Computed properties of WMo2VS8 (Pm)

WMo2VS8 was built from WMo2VTe8 (Pm; itself made from MoTe2 by substitution) by replacing Te by S.

Method
We optimised the atoms and lattice with plane-wave r2SCAN+D3(BJ) in VASP, keeping the symmetry. For comparison we relaxed it with PBE+D3(BJ) (VASP).

Computing times, on virtual CPUs of a shared server
Method | k-points | One run
r2SCAN+D3(BJ) (VASP) | 6×10×3 | not given
r2SCAN+D3(BJ) (GPAW) | 6×10×3 | 6.4 min on 8 CPUs
PBE+D3(BJ) (VASP) | 6×10×3 | not given
One run is the wall time to compute the 12-atom cell from scratch, at fixed geometry with those k-points, plus any analysis of its bands, orbitals and charges, which differs between methods.

The density of states is a broadened average over interpolated bands, and can be 20% or more from the value at the Fermi level itself. The formation energy's elemental references include the S8 molecule.

Structure
data_WMo2VS8
_symmetry_space_group_name_H-M 'Pm'
_symmetry_Int_Tables_number 6
_cell_length_a 5.703
_cell_length_b 3.19
_cell_length_c 11.828
_cell_angle_alpha 90
_cell_angle_beta 95.77
_cell_angle_gamma 90
loop_
_atom_site_label
_atom_site_fract_x
_atom_site_fract_y
_atom_site_fract_z
V1 0.299 0.5 0.5043
Mo1 0.796 0.5 0.9929
Mo2 0.1948 0 0.0055
S1 0.392 0.5 0.8876
S2 0.5991 0 0.111
S3 0.882 0 0.8544
S4 0.1088 0.5 0.1443
S5 0.4426 0 0.6367
S6 0.556 0.5 0.3612
S7 0.9517 0.5 0.6119
S8 0.0682 0 0.3928
W1 0.7098 0 0.4974

Properties
Method | Formation energy (eV/atom) | Volume per atom (Å³) | Density of states within 0.4 eV of E_F (states/eV per atom)
r2SCAN+D3(BJ) | −0.877 | 17.84 | 0.39
PBE+D3(BJ) | −0.827 | 17.13 | 0.40

It has no band gap in r2SCAN+D3(BJ), and the states at the Fermi level are mainly S p and V d.